Magnetic moments of Ba3Fe3Al2 (P63/mmc)

The starting structure is that of Ba3Al5 (P63/mmc), with the Al on one of its sites replaced by Fe.

VASP relaxed the atoms and the lattice in PBE, with PBE PAW potentials (Al, Fe_pv, Ba_sv_GW), a 520 eV cutoff, Gaussian smearing of 0.1 eV and 5×5×2 k-points along the computed cell's own vectors. The spins are collinear and spin–orbit coupling is left out, so no moment has an orbital part. An atom's moment is the part within a sphere round it, so the atoms' moments needn't add up to the cell's. In a test, such moments on V to Ni lay typically 0.2 to 0.4 μB from measured ordered moments. In a test, a search of spin orders like the one below ended with antiparallel spins for three in four known antiferromagnets, and with parallel ones for seven in eight ferromagnets.

Computing times, on virtual CPUs of a shared Intel Xeon server
Method | k-points | Work | Runs | Total CPU time
PBE (VASP) | 5×5×2 | 1 cell of 16 atoms, relaxed | 12 | 30 h
A total includes any relaxation, mostly from another method's geometry, and further runs for band edges, spin states, other properties or references, whose cells and meshes can differ.

The PBE formation energy is against the pure elements, each relaxed by the same method, and has no fitted corrections. In a test on known compounds, such values lay typically 0.05 eV per atom from measured enthalpies, and over 0.18 in one case of ten.

Property | Method and value
Net spin moment of the 16-atom cell | PBE gives 0.00 μB
Formation energy | PBE gives 0.164 eV/atom
Volume | PBE gives 26.61 Å³ per atom

In PBE the state given has antiparallel spins that cancel, and no gap or one of under 0.1 eV. Its spins started with sizes of 3 μB on Fe. The crystal was first relaxed from a start with parallel spins, and two other patterns of signs were then tried at that geometry. The lower lay 1 meV per atom of Fe below the first state, so it was relaxed in its turn and is the one given. The first had parallel spins, with a net moment of 11.87 μB for this cell. So small a difference leaves the true order open. The relaxation kept the symmetry of the atoms and their starting spins. Any distortions of under 0.02 Å were then averaged out.

As the formation energy is positive, the crystal is unstable against its elements in this method.

The crystal is hexagonal (P63/mmc). Its 16-atom cell in fractional coordinates:
a, b, c = 6.088, 6.088, 13.267 Å; α, β, γ = 90°, 90°, 120°
Al 0.3333 0.6667 0.1481
Al 0.6667 0.3333 0.6481
Al 0.6667 0.3333 0.8519
Al 0.3333 0.6667 0.3519
Fe 0.8743 0.7485 0.75
Fe 0.1257 0.8743 0.25
Fe 0.7485 0.8743 0.25
Fe 0.2515 0.1257 0.75
Fe 0.8743 0.1257 0.75
Fe 0.1257 0.2515 0.25
Ba 0 0 0.5
Ba 0 0 0
Ba 0.3333 0.6667 0.8796
Ba 0.6667 0.3333 0.3796
Ba 0.6667 0.3333 0.1204
Ba 0.3333 0.6667 0.6204

Spin moments in μB, in the same order of atoms:
PBE: 0.05 −0.05 −0.05 0.05 2.27 −2.27 −2.27 2.27 2.27 −2.27 0.00 0.00 −0.06 0.06 0.06 −0.06